Crystal record: Mn3NiTi2O8 (R-3m)

Mn3NiTi2O8 was built from Fe2TiO4 (Fd-3m) by replacing Fe by Ni, then replacing 75% of the Ni by Mn in an ordered pattern.

Method
The geometry is from PBEsol (VASP, 520 eV cutoff) under symmetry constraints. Values from the machine-learned potential SevenNet-0 follow a separate relaxation.

Computing times, on virtual CPUs of a shared server
Method | k-points | One run
PBEsol (VASP) | 7×7×7 | 3.3 min on 8 CPUs
SevenNet-0 | n/a | under 1 s on 1 CPU
One run is the wall time to compute the 14-atom cell from scratch, at fixed geometry with those k-points, plus any analysis of its bands, orbitals and charges, which differs between methods.

PBEsol often misses the gap of magnetic compounds like this one. The formation energy's elemental references include antiferromagnetic fcc Mn. Bulk Mn3NiTi2O8 was computed with parallel spins. At its relaxed geometry under PBEsol, one antiparallel start ends about 35 meV per magnetic atom lower, so the moment, gap and stability given are not the ground state's.

Structure
data_Mn3NiTi2O8
_symmetry_space_group_name_H-M 'R-3m'
_symmetry_Int_Tables_number 166
_cell_length_a 6.03
_cell_length_b 6.03
_cell_length_c 14.555
_cell_angle_alpha 90
_cell_angle_beta 90
_cell_angle_gamma 120
loop_
_atom_site_label
_atom_site_fract_x
_atom_site_fract_y
_atom_site_fract_z
O1 0 0 0.2508
O2 0.169 0.338 0.0837
Ti1 0 0 0.1248
Ni1 0 0 0.5
Mn1 0 0.5 0

Properties
Property | Method and value
Formation energy (eV/atom) | PBEsol gives −2.001
Spin moment per atom (μB) | PBEsol gives 1.18
Volume per atom (Å³) | PBEsol gives 10.91, SevenNet-0 gives 11.62
Bulk modulus (GPa) | SevenNet-0 gives 151

It has no band gap in PBEsol, and the states at the Fermi level are mainly Ni d and Mn d.

Stability
At 0 K, SevenNet-0 finds no imaginary vibration at the zone centre.